Relaxed structures: WMo2S2Se4

One point defect at a time was put into a sheet of WMo2S2Se4: Mo vacancy (next to 4 S and 2 Se); Mo vacancy (next to 6 Se); W-on-Se antisite (next to 1 Mo and 2 W). The perfect cell has 27 atoms. Its lattice was held, and the atoms relaxed.

A sheet of WMo2S2Se4, relaxed in PBE (VASP):
27
Lattice="7.4175 6.4376 0 -9.2792 3.2183 0 0 0 16.3826" pbc="T T F"
Se -2.454 2.865 6.506
Se -5.597 3.928 6.509
Se 3.062 3.929 6.509
Se -3.074 6.084 6.506
Se 5.584 6.084 6.506
Se 2.441 7.147 6.509
S 0.622 1.789 6.644
S 0.002 5.008 6.644
S -0.619 8.226 6.644
W -1.185 1.441 8.191
Mo -4.341 2.501 8.191
Mo -7.464 3.568 8.191
Mo 1.194 3.569 8.191
W -1.805 4.659 8.191
Mo -4.962 5.72 8.191
Mo 3.697 5.72 8.191
Mo 0.574 6.787 8.191
W -2.426 7.878 8.191
S 0.622 1.789 9.738
S 0.002 5.008 9.738
S -0.619 8.226 9.738
Se -2.454 2.865 9.876
Se -5.597 3.928 9.874
Se 3.062 3.929 9.874
Se -3.074 6.084 9.876
Se 5.584 6.084 9.876
Se 2.441 7.147 9.874

A neutral Mo vacancy (next to 4 S and 2 Se) in a sheet of WMo2S2Se4, 27-atom cell, spin-polarized, relaxed in PBE (VASP):
26
Lattice="7.4175 6.4376 0 -9.2792 3.2183 0 0 0 16.3826" pbc="T T F"
Se -2.472 2.879 6.496
Se 3.069 3.936 6.506
Se -3.086 6.064 6.496
Se 5.663 6.099 6.536
Se 2.45 7.143 6.506
S 0.586 1.887 6.636
Se -5.663 3.916 6.58
S -0.019 5.004 6.64
S -0.617 8.122 6.636
W -1.138 1.515 8.191
Mo -4.358 2.512 8.191
Mo 1.187 3.609 8.191
W -1.823 4.656 8.191
Mo -4.973 5.704 8.191
Mo 3.732 5.727 8.191
Mo 0.582 6.747 8.191
W -2.355 7.826 8.191
S 0.586 1.887 9.747
S -0.019 5.004 9.743
S -0.617 8.122 9.747
Se -5.663 3.916 9.802
Se 5.663 6.099 9.847
Se -2.472 2.879 9.886
Se 3.069 3.936 9.876
Se -3.086 6.064 9.886
Se 2.45 7.143 9.876

A neutral Mo vacancy (next to 6 Se) in a sheet of WMo2S2Se4, 27-atom cell, spin-polarized, relaxed in PBE (VASP):
26
Lattice="7.4175 6.4376 0 -9.2792 3.2183 0 0 0 16.3826" pbc="T T F"
Se -2.489 2.897 6.522
Se 3.065 3.866 6.546
Se -5.617 3.988 6.546
Se 5.564 6.042 6.522
Se -2.994 6.099 6.523
Se 2.439 7.147 6.505
S 0.578 1.781 6.635
S 0.037 5.015 6.631
S -0.583 8.233 6.631
W -1.22 1.434 8.191
Mo -4.397 2.534 8.191
Mo 1.162 3.541 8.191
Mo -7.505 3.582 8.191
W -1.751 4.693 8.191
Mo 3.657 5.669 8.191
Mo 0.593 6.791 8.191
W -2.363 7.867 8.191
S 0.578 1.781 9.748
Se 3.065 3.866 9.837
Se -5.617 3.988 9.837
S 0.037 5.015 9.752
S -0.583 8.233 9.752
Se -2.489 2.897 9.861
Se 5.564 6.042 9.861
Se -2.994 6.099 9.86
Se 2.439 7.147 9.878

A neutral W-on-Se antisite (next to 1 Mo and 2 W) in a sheet of WMo2S2Se4, 27-atom cell, spin-polarized, relaxed in PBE (VASP):
27
Lattice="7.4175 6.4376 0 -9.2792 3.2183 0 0 0 16.3826" pbc="T T F"
Se -3.067 6.085 6.43
Se -2.452 2.851 6.517
Se -5.607 3.875 6.473
Se 3.032 3.974 6.473
Se 5.581 6.098 6.517
Se 2.461 7.151 6.529
S 0.031 5.022 6.631
S -0.586 8.224 6.631
S 0.621 1.789 6.676
Mo -5.005 5.712 8.117
W -1.181 1.442 8.219
Mo -4.33 2.509 8.207
Mo -7.454 3.56 8.203
Mo 1.2 3.58 8.203
W -1.805 4.693 8.177
Mo 3.71 5.717 8.207
Mo 0.591 6.791 8.198
W -2.413 7.847 8.177
S -0.021 5.037 9.749
S -0.629 8.191 9.749
S 0.631 1.791 9.752
W -3.219 6.056 9.845
Se -2.458 2.918 9.907
Se 3.097 3.917 9.894
Se -5.569 3.952 9.894
Se 5.6 6.034 9.907
Se 2.454 7.15 9.886
